Relaxed structures: ZrTiO4

In ZrTiO4, every Ti atom was replaced by Si, Ge or Hf. Each began in the structure of ZrTiO4, and the atoms and the lattice relaxed within its symmetry.

ZrSiO4 (Cmmm), held on the lattice of ZrTiO4, relaxed in PBEsol (VASP):
{"group": "Cmmm", "cell": {"a": 6.641, "b": 6.706, "c": 3.108}, "sites": [["O", "4h", 0.2183, 0.5, 0.5], ["O", "4i", 0, 0.1765, 0], ["Si", "2d", 0, 0, 0.5], ["Zr", "2b", 0, 0.5, 0]]}
